Relaxed structures: Sn2HfZrO6

In Sn2HfZrO6, every Zr atom was replaced by Nb or Ru. Each began in the structure of Sn2HfZrO6, and the atoms and the lattice relaxed within its symmetry.

Sn2HfRuO6 (P4/mmm), held on the lattice of Sn2HfZrO6, spin-polarized, relaxed in PBEsol (VASP):
{"group": "P4/mmm", "cell": {"a": 4.112, "c": 8.227}, "sites": [["Hf", "1d", 0.5, 0.5, 0.5], ["O", "2e", 0, 0.5, 0.5], ["O", "2f", 0, 0.5, 0], ["O", "2h", 0.5, 0.5, 0.2427], ["Ru", "1c", 0.5, 0.5, 0], ["Sn", "2g", 0, 0, 0.2384]]}
